Al7P2N3Sb2 (R3m)

This crystal was derived from Al7P2As3Sb2 (R3m; itself made from AlAs by substitution) by replacing As by N.

The DFT code relaxed the cell in r2SCAN, with the DFT code's soft PAW datasets, plane waves to 500 eV, Gaussian smearing of 0.1 eV. A copy was also relaxed with PBEsol and the machine-learned potential PET-MAD-S 1.6.

Computing times, on virtual CPUs of a shared AMD EPYC server
Method | k-points | One run
r2SCAN | 10×10×10 | 3.5 min on 1 CPU
PBEsol | 10×10×10 | 2.3 min on 1 CPU
HSE06 | 10×10×10 | 2.1 min on 16 CPUs
PET-MAD-S 1.6 | n/a | under 1 s on 1 CPU
One run is the wall time to compute the 14-atom cell from scratch, at fixed geometry with those k-points, plus any analysis of its bands, orbitals and charges, which differs between methods.

An atom moved by 2.0 Å as the cell relaxed, so its bonds may not be those that it was built with. The cell's proportions changed by 41% as it relaxed. A machine-learned potential finds that this structure, once disturbed, distorts and gains at least 30 meV per atom. The formation energy's elemental references include orthorhombic P. The density of states is a broadened average over interpolated bands, and can be 20% or more from the value at the Fermi level itself.

Property | r2SCAN | PBEsol | PET-MAD-S 1.6
Formation energy (eV/atom) | −0.513 | −0.477 | −0.527
Volume per atom (Å³) | 17.12 | 16.39 | 17.06
Density of states within 0.4 eV of E_F (states/eV per atom) | 0.19 | 0.25 | n/a
Highest phonon at Γ (cm⁻¹) | 789 | 740 | 784

It has no band gap in r2SCAN. It has none in HSE06 either.

At 0 K, r2SCAN finds it unstable, with imaginary vibration at the zone centre (down to 29i cm⁻¹).

The crystal is trigonal (R3m). Its primitive cell in extended XYZ format, in Å:
14
Lattice="-3.2433 0 0 -1.6216 0 -2.8088 1.6216 -26.3056 0.9363" pbc="T T T"
Al 0 -0.474 0
Al 0 -20.757 0
Al -1.622 -17.134 -0.936
Al -3.243 -14.652 -1.873
Al 0 -12.169 0
Al -1.622 -9.702 -0.936
Al -3.243 -5.861 -1.873
P -1.622 -19.479 -0.936
P -3.243 -8.429 -1.873
N -3.243 -16.55 -1.873
N 0 -14.067 0
N -1.622 -11.601 -0.936
Sb 0 -23.402 0
Sb 0 -3.285 0